Relaxed structures: MgZn2O3

Films of MgZn2O3 with (010) faces were cut to different thicknesses. Each has the bulk's composition, and bare surfaces. Indices refer to the conventional cell of the ordered crystal (Imm2). On the cubic axes of the simpler crystal in which Mg and Zn aren't told apart, (010) is of the type {110}. The in-plane lattice was held at the bulk's, and all atoms relaxed.

The (010) surface of MgZn2O3 (Imm2), 4.9 Å film, relaxed in PBE:
6
Lattice="4.593 0 0 0 3.2743 0 0 0 16.2598" pbc="T T F"
O 1.247 0 6.536
Zn 2.135 1.637 6.696
Mg 0.027 0 8.13
O 3.543 1.637 8.13
Zn 2.135 1.637 9.563
O 1.247 0 9.724

The (010) surface of MgZn2O3 (Imm2), 9.8 Å film, relaxed in PBE:
12
Lattice="4.593 0 0 0 3.2743 0 0 0 21.1536" pbc="T T F"
O 1.228 0 6.543
Zn 2.111 1.637 6.729
Mg 0.002 0 8.094
O 3.506 1.637 8.134
O 1.163 0 9.74
Zn 2.325 1.637 9.778
Zn 0.029 0 11.376
O 3.46 1.637 11.414
O 1.209 0 13.019
Mg 2.298 1.637 13.059
Zn 4.408 0 14.424
O 3.524 1.637 14.611

The (010) surface of MgZn2O3 (Imm2), 14.7 Å film, relaxed in PBE:
18
Lattice="4.593 0 0 0 3.2743 0 0 0 26.0474" pbc="T T F"
O 1.22 0 6.543
Zn 2.103 1.637 6.728
Mg 4.588 0 8.097
O 3.498 1.637 8.132
O 1.155 0 9.742
Zn 2.315 1.637 9.771
Zn 0.023 0 11.389
O 3.454 1.637 11.407
O 1.18 0 13.024
Mg 2.296 1.637 13.024
O 3.454 1.637 14.64
Zn 0.023 0 14.659
O 1.155 0 16.305
Zn 2.315 1.637 16.276
O 3.498 1.637 17.915
Mg 4.588 0 17.951
Zn 2.103 1.637 19.32
O 1.22 0 19.504

The (010) surface of MgZn2O3 (Imm2), 19.6 Å film, relaxed in PBE:
24
Lattice="4.593 0 0 0 3.2743 0 0 0 30.9412" pbc="T T F"
O 1.216 0 6.544
Zn 2.1 1.637 6.728
Mg 4.584 0 8.097
O 3.495 1.637 8.133
O 1.151 0 9.743
Zn 2.312 1.637 9.772
Zn 0.019 0 11.388
O 3.451 1.637 11.408
O 1.177 0 13.023
Mg 2.292 1.637 13.026
O 3.45 1.637 14.643
Zn 0.016 0 14.653
O 1.153 0 16.298
Zn 2.313 1.637 16.289
Mg 4.589 0 17.915
O 3.473 1.637 17.919
O 1.154 0 19.533
Zn 2.315 1.637 19.553
Zn 0.015 0 21.169
O 3.448 1.637 21.198
O 1.198 0 22.808
Mg 2.288 1.637 22.844
Zn 4.396 0 24.213
O 3.512 1.637 24.397
